Relaxed structures: FeCoB

Films of FeCoB with (010) faces were cut to different thicknesses. Each has the bulk's composition, and bare surfaces. Indices refer to the conventional cell of the ordered crystal (Ima2). On the tetragonal axes of the simpler crystal in which Fe and Co aren't told apart, (010) is of the type {100}. The in-plane lattice was held at the bulk's, and all atoms relaxed.

FeCoB (Ima2), spin-polarized, relaxed in PBEsol (GPAW):
{"group": "Ima2", "cell": {"a": 4.161, "b": 4.993, "c": 4.985}, "sites": [["B", "4a", 0, 0, 0.2478], ["Co", "4b", 0.25, 0.1643, 0.9171], ["Fe", "4b", 0.25, 0.6622, 0.0851]]}

The (010) surface of FeCoB (Ima2), 5.0 Å film, spin-polarized, relaxed in PBEsol (GPAW):
12
Lattice="4.9848 0 0 0 4.1606 0 0 0 17.1189" pbc="T T F"
Fe 4.643 1.04 6.536
Co 2.718 3.12 6.654
B 1.275 0.1 7.427
B 1.275 1.98 7.427
Co 2.954 1.04 8.03
Fe 4.582 3.12 7.999
Co 0.461 1.04 9.089
Fe 2.089 3.12 9.119
B 3.767 0.1 9.692
B 3.767 1.98 9.692
Co 0.226 3.12 10.465
Fe 2.151 1.04 10.583

The (010) surface of FeCoB (Ima2), 7.5 Å film, spin-polarized, relaxed in PBEsol (GPAW):
18
Lattice="4.9848 0 0 0 4.1606 0 0 0 19.6069" pbc="T T F"
Fe 4.604 1.04 6.548
Co 2.747 3.12 6.646
B 1.272 0.12 7.396
B 1.272 1.96 7.396
Fe 4.584 3.12 8.01
Co 2.957 1.04 8.105
Co 0.399 1.04 9.047
Fe 2.079 3.12 9.004
B 3.762 0 9.803
B 3.762 2.08 9.803
Fe 2.079 1.04 10.603
Co 0.399 3.12 10.56
Co 2.957 3.12 11.502
Fe 4.584 1.04 11.597
B 1.272 2.201 12.211
B 1.272 4.04 12.211
Co 2.747 1.04 12.961
Fe 4.604 3.12 13.059

The (010) surface of FeCoB (Ima2), 10.0 Å film, spin-polarized, relaxed in PBEsol (GPAW):
24
Lattice="4.9848 0 0 0 4.1606 0 0 0 22.0948" pbc="T T F"
Fe 4.597 1.04 6.542
Co 2.746 3.12 6.637
B 1.267 0.119 7.382
B 1.267 1.961 7.382
Fe 4.581 3.12 8.007
Co 2.948 1.04 8.105
Co 0.404 1.04 9.04
Fe 2.064 3.12 8.995
B 3.763 2.108 9.786
B 3.763 4.133 9.786
Fe 2.086 1.04 10.605
Co 0.423 3.12 10.621
Fe 4.579 1.04 11.489
Co 2.915 3.12 11.474
B 1.271 2.108 12.309
B 1.271 4.133 12.309
Co 2.897 1.04 13.055
Fe 4.556 3.12 13.1
Co 0.456 1.04 13.99
Fe 2.089 3.12 14.088
B 3.759 0.119 14.713
B 3.759 1.961 14.713
Co 0.253 3.12 15.458
Fe 2.104 1.04 15.553
